Computed properties of LaAuS3 (P21/m)

This crystal was built from LaAuO3 (P21/m) by replacing O by S.

r2SCAN: meta-GGA DFT, gave the structure
HSE06: hybrid DFT, at the r2SCAN geometry
PBEsol: plane-wave DFT, relaxed for itself

Computing times, on virtual CPUs of a shared AMD EPYC server
Method | k-points | One run
r2SCAN | 7×4×4 | 76 s on 1 CPU
PBEsol | 7×4×4 | 50 s on 1 CPU
r2SCAN+D3(BJ) | 7×4×4 | 2.1 min on 2 CPUs
PBEsol0 | 4×2×2 | 85 s on 1 CPU
HSE06 | 4×2×2 | 71 s on 1 CPU
One run is the wall time to compute the 10-atom cell from scratch, at fixed geometry with those k-points, plus any analysis of its bands, orbitals and charges, which differs between methods.

The formation energy's elemental references include the S8 molecule.

The crystal is monoclinic (P21/m). Its primitive cell in JSON:
{"lattice_angstrom": [[4.4388, 0.0, -0.2162], [0.0, 7.6467, 0.0], [-2.2868, 0.0, 7.541]], "species": ["S", "S", "S", "S", "S", "S", "La", "La", "Au", "Au"], "fractional": [[0.6723, 0.75, 0.9941], [0.3277, 0.25, 0.0059], [0.1197, 0.0112, 0.3154], [0.8803, 0.9888, 0.6846], [0.8803, 0.5112, 0.6846], [0.1197, 0.4888, 0.3154], [0.3341, 0.75, 0.602], [0.6659, 0.25, 0.398], [0.0, 0.5, 0.0], [0.0, 0.0, 0.0]]}

Property | Method and value
Band gap (eV) | r2SCAN gives 1.20, HSE06 gives 1.82, PBEsol gives 0.83
Formation energy (eV/atom) | r2SCAN gives −1.284, PBEsol gives −1.111
Volume per atom (Å³) | r2SCAN gives 25.22, PBEsol gives 24.26
Mean static permittivity | r2SCAN gives 12.6
Bulk modulus (GPa) | PBEsol gives 48
Harmonic-mean electron mass (m_e) | r2SCAN gives 0.581, PBEsol gives 0.496

In r2SCAN the gap is indirect; the valence edge is mainly S p; the conduction edge is mainly S p and Au d. The hybrid PBEsol0 in a DFT program disagrees on the band gap, giving 2.45 eV.

At 0 K, r2SCAN finds no imaginary vibration at the zone centre.